Relaxed structures: In2Ga2S3Se3

One point defect at a time was put into In2Ga2S3Se3: In-on-Ga antisite; Se vacancy (site 1 of 2). The perfect cell has 30 atoms. Its lattice was held, and the atoms relaxed.

In2Ga2S3Se3 (C2), relaxed in r2SCAN:
{"group": "C2", "cell": {"a": 11.366, "b": 6.566, "c": 7.034, "beta": 123.2}, "sites": [["Ga", "4c", 0.0869, 0.2519, 0.8092], ["In", "4c", 0.1146, 0.7564, 0.3171], ["S", "2a", 0, 0.4352, 0], ["S", "4c", 0.1417, 0.1032, 0.4984], ["Se", "2b", 0, 0.5355, 0.5], ["Se", "4c", 0.1588, 0.9031, 0.9926]]}

A neutral In-on-Ga antisite in In2Ga2S3Se3 (C2), 30-atom cell, relaxed in r2SCAN:
30
Lattice="-3.8202 0 5.9062 7.5459 0 5.8452 -5.683 9.8492 0.0305" pbc="T T T"
Ga -1.708 1.689 1.166
In -5.603 8.26 1.907
S -3.556 7.187 2.887
S -0.292 0.689 2.961
Se -1.91 3.526 2.959
In 1.761 1.708 4.026
In -3.942 4.939 4.028
Ga -2.085 1.654 4.783
In -2.045 8.203 4.817
Se 3.704 2.648 5.834
Se 0.024 2.655 5.932
S -3.819 2.852 5.909
Se -1.975 5.794 5.869
Se -5.647 5.931 5.944
S 1.849 6.147 5.859
Se -7.679 9.214 5.885
Se 0.134 9.277 5.943
S -3.917 9.482 5.946
Ga 0.17 4.916 7.001
Ga -5.597 8.229 7.042
In 1.951 1.668 7.732
In -3.729 4.951 7.777
Se -0.087 0.295 8.79
S 4.03 0.688 8.809
S 1.555 3.939 8.805
Se -0.038 6.787 8.817
S -4.074 7.26 8.792
S -1.667 3.966 8.871
In -2.007 8.25 9.888
Ga -0.255 4.934 10.669

A neutral In-on-Ga antisite in In2Ga2S3Se3 (C2), 30-atom cell, relaxed in PBEsol:
30
Lattice="-3.779 0 5.847 7.5417 0 5.8365 -5.6604 9.8046 0.0052" pbc="T T T"
In -5.564 8.225 1.877
S -3.505 7.167 2.844
S -0.301 0.697 2.947
Se -1.884 3.507 2.931
In 1.763 1.708 3.989
In -3.913 4.915 3.963
Ga -2.042 1.641 4.743
In -2.024 8.169 4.807
Se 3.708 2.624 5.804
S -3.777 2.852 5.846
Se -1.937 5.747 5.797
S 1.871 6.134 5.827
Se -7.628 9.158 5.8
Se 0.055 2.63 5.9
Se -5.592 5.892 5.881
Se 0.167 9.225 5.9
S -3.894 9.46 5.884
Ga 5.828 1.682 6.978
Ga 0.191 4.891 6.952
Ga -5.56 8.181 6.974
In 1.984 1.66 7.703
In -3.667 4.93 7.709
Se -0.051 0.285 8.732
S 4.076 0.694 8.747
S -4.036 7.231 8.712
S 1.562 3.929 8.77
S -1.594 3.963 8.785
Se 0.005 6.752 8.754
In -1.967 8.211 9.792
Ga -0.186 4.911 10.6

A neutral Se vacancy (site 1 of 2) in In2Ga2S3Se3 (C2), 30-atom cell, relaxed in r2SCAN:
29
Lattice="-3.8202 0 5.9062 7.5459 0 5.8452 -5.683 9.8492 0.0305" pbc="T T T"
Ga -1.582 1.657 1.163
In -5.596 8.224 1.848
S -0.256 0.645 2.927
Se -1.91 3.525 2.953
S -3.52 7.353 2.955
In -3.903 5.048 4.009
In 1.546 1.764 4.228
Ga -2.239 1.657 4.743
Ga -2.049 8.16 4.837
Se 3.847 2.565 5.585
Se -7.662 9.246 5.839
S -3.82 2.906 5.906
Se -5.663 5.891 5.942
Se -1.977 5.891 5.87
S 1.863 6.115 5.876
S -3.82 9.431 5.906
Se 0.022 9.246 5.973
Se -0.121 2.565 6.166
Ga 0.197 4.919 7.015
Ga -5.592 8.16 6.975
In 2.18 1.764 7.524
In -3.737 5.048 7.803
S 1.663 3.922 8.717
S 3.981 0.645 8.825
Se -0.047 6.742 8.829
S -1.758 3.922 8.941
S -4.12 7.353 8.857
In -2.044 8.224 9.965
Ga -0.292 4.919 10.643

A neutral Se vacancy (site 1 of 2) in In2Ga2S3Se3 (C2), 30-atom cell, relaxed in PBEsol:
29
Lattice="-3.779 0 5.847 7.5417 0 5.8365 -5.6604 9.8046 0.0052" pbc="T T T"
Ga -1.615 1.659 1.146
In -5.569 8.189 1.823
S -0.293 0.653 2.928
Se -1.89 3.531 2.923
S -3.465 7.348 2.917
In -3.875 5.029 3.95
In 1.555 1.754 4.19
Ga -2.164 1.659 4.701
Ga -2.007 8.1 4.815
Se 3.865 2.531 5.544
S -3.779 2.904 5.847
Se -1.942 5.841 5.813
S 1.881 6.099 5.842
Se -7.606 9.195 5.792
S -3.779 9.383 5.847
Se -5.616 5.841 5.881
Se 0.048 9.195 5.902
Se -0.102 2.531 6.14
Ga -5.551 8.1 6.879
Ga 0.21 4.886 6.964
In 2.208 1.754 7.493
In -3.683 5.029 7.744
S 1.667 3.919 8.684
S 4.056 0.653 8.755
S -1.683 3.919 8.847
Se -0.008 6.714 8.765
S -4.093 7.348 8.777
In -1.989 8.189 9.871
Ga -0.227 4.886 10.566
